FePt3Ga (C2/c)

The starting structure is a calculated one from the Alexandria database (agm005888899).

The geometry is from r2SCAN (our DFT code, 500 eV cutoff) under symmetry constraints. Single-point runs followed with the hybrid HSE06 (our DFT code). Values from PBEsol (our DFT code) follow a separate relaxation.

Computing times, on virtual CPUs of a shared AMD EPYC server
Method | k-points | One run
r2SCAN (our DFT code) | 7×7×7 | 2.7 min on 2 CPUs
r2SCAN (VASP) | 7×7×7 | not given
PBEsol (our DFT code) | 7×7×7 | 2.9 min on 2 CPUs
r2SCAN+rVV10 (our DFT code) | 7×7×7 | 87 s on 2 CPUs
HSE06 (our DFT code) | 7×7×7 | 1.7 min on 16 CPUs
HISS (our DFT code) | 7×7×7 | 3.2 min on 16 CPUs
PBEsol+DMFT (w2dynamics) | 8×8×8 | not given
One run is the wall time to compute the 10-atom cell from scratch, at fixed geometry with those k-points, plus any analysis of its bands, orbitals and charges, which differs between methods. DMFT's k-points and times are for primitive cells, which can have fewer atoms, and one run covers its bands and all the iterations of its loop.

r2SCAN tends to overstate a metal's moments. HSE06 tends to make a metal's bands too wide and its moments too large, so a GGA is often nearer to measurement. The density of states is a broadened average over interpolated bands, and can be 20% or more from the value at the Fermi level itself. Bulk FePt3Ga was computed with parallel spins. At its relaxed geometry under PBEsol, the lower of two antiparallel starts ends about 45 meV per magnetic atom higher, and no other order was tried.

data_FePt3Ga
_symmetry_space_group_name_H-M 'C2/c'
_symmetry_Int_Tables_number 15
_cell_length_a 4.49
_cell_length_b 14.845
_cell_length_c 4.491
_cell_angle_alpha 90
_cell_angle_beta 102.77
_cell_angle_gamma 90
loop_
_atom_site_label
_atom_site_fract_x
_atom_site_fract_y
_atom_site_fract_z
Fe1 0 0.1465 0.75
Ga1 0 0.6483 0.25
Pt1 0 0.4383 0.25
Pt2 0 0.2492 0.25
Pt3 0 0.0587 0.25

At 0 K, PBEsol finds no imaginary vibration at the zone centre.

Property | Method and value
Formation energy (eV/atom) | r2SCAN gives −0.444, PBEsol gives −0.359
Spin moment per atom (μB) | r2SCAN gives 0.78, HSE06 gives 0.84, PBEsol gives 0.71
Volume per atom (Å³) | r2SCAN gives 14.60, PBEsol gives 14.26
Bulk modulus (GPa) | PBEsol gives 224
Density of states at E_F (states/eV per atom) | r2SCAN gives 0.41, HSE06 gives 0.29, PBEsol gives 0.55
Shear modulus (GPa) | PBEsol gives 70

It has no band gap in r2SCAN, and the states at the Fermi level are mainly Pt d and Fe d. It has none in HSE06 or HISS either. The machine-learned potential SevenNet-0 disagrees on the shear modulus, giving 39 GPa. Dynamical mean-field theory (PBEsol+DMFT in w2dynamics; U = 6.6 eV and J = 0.82 eV on Fe d) describes the paramagnet at 600 K. Such results depend on U and J. The paramagnet is a bad metal, in which d electrons of Fe scatter too strongly to form quasiparticles, so it has no mass enhancement. It has unscreened d moments of up to 2.8 μB.